Monoclinic Mg5FeS6 from first principles

This crystal was derived from Mg5MnS6 (C2/m) by replacing Mn by Fe. The last r2SCAN run on this cell left a force of 0.11 eV/Å, so it isn't at rest in the electronic state that this run found.

Method
Structure relaxed by r2SCAN in the program VASP. Also run on that structure: optB88-vdW (VASP). Relaxed separately: PBEsol (GPAW).

Computing times, on virtual CPUs of a shared Intel Xeon server
Method | k-points | One run
r2SCAN (VASP) | 6×6×6 | not given
PBEsol (GPAW) | 6×6×6 | 8.9 min on 8 CPUs
optB88-vdW (VASP) | 6×6×6 | not given
TASK (VASP) | 6×6×6 | not given
HSE06 (VASP) | 4×4×3 | not given
PBEsol+DMFT (w2dynamics) | 6×6×6 | not given
One run is the wall time to compute the 12-atom cell from scratch, at fixed geometry with those k-points, plus any analysis of its bands, orbitals and charges, which differs between methods. DMFT's k-points and times are for primitive cells, which can have fewer atoms, and one run covers its bands and all the iterations of its loop.

The formation energy's elemental references include the S8 molecule. The density of states is a broadened average over interpolated bands, and can be 20% or more from the value at the Fermi level itself. The spins were started parallel, and another order may lie lower.

Structure
data_Mg5FeS6
_symmetry_space_group_name_H-M 'C2/m'
_symmetry_Int_Tables_number 12
_cell_length_a 6.327
_cell_length_b 10.96
_cell_length_c 6.327
_cell_angle_alpha 90
_cell_angle_beta 109.47
_cell_angle_gamma 90
loop_
_atom_site_label
_atom_site_fract_x
_atom_site_fract_y
_atom_site_fract_z
Mg1 0 0 0
Mg2 0 0.3334 0
Mg3 0 0.1666 0.5
S1 0.2533 0 0.7465
S2 0.2527 0.1647 0.2521
Fe1 0 0.5 0.5

Properties
Property | r2SCAN | PBEsol | optB88-vdW
Band gap (eV) | 0.82 | 0.00 | 0.00
Formation energy (eV/atom) | −1.454 | −1.236 | n/a
Spin moment per atom (μB) | 0.33 | 0.33 | 0.33
Volume per atom (Å³) | 17.24 | 16.98 | n/a
Density of states within 0.4 eV of E_F (states/eV per atom) | n/a | 0.30 | 0.34

In r2SCAN the valence edge is mainly Fe d; the conduction edge is mainly Fe d. With 8×8×7 k-points in place of 6×6×6, r2SCAN gives a band gap of 0.00 eV. Dynamical mean-field theory (PBEsol+DMFT in w2dynamics; U = 6.6 eV and J = 0.82 eV on Fe d; a static U of 3 eV on S p) describes the paramagnet at 600 K. Such results depend on U and J, and a gap is typically 0.6 eV off. The paramagnet is an insulator, whose states are 91% Fe d just below the gap and 0% just above. It has a gap of about 1.9 eV and unscreened d moments of up to 3.8 μB.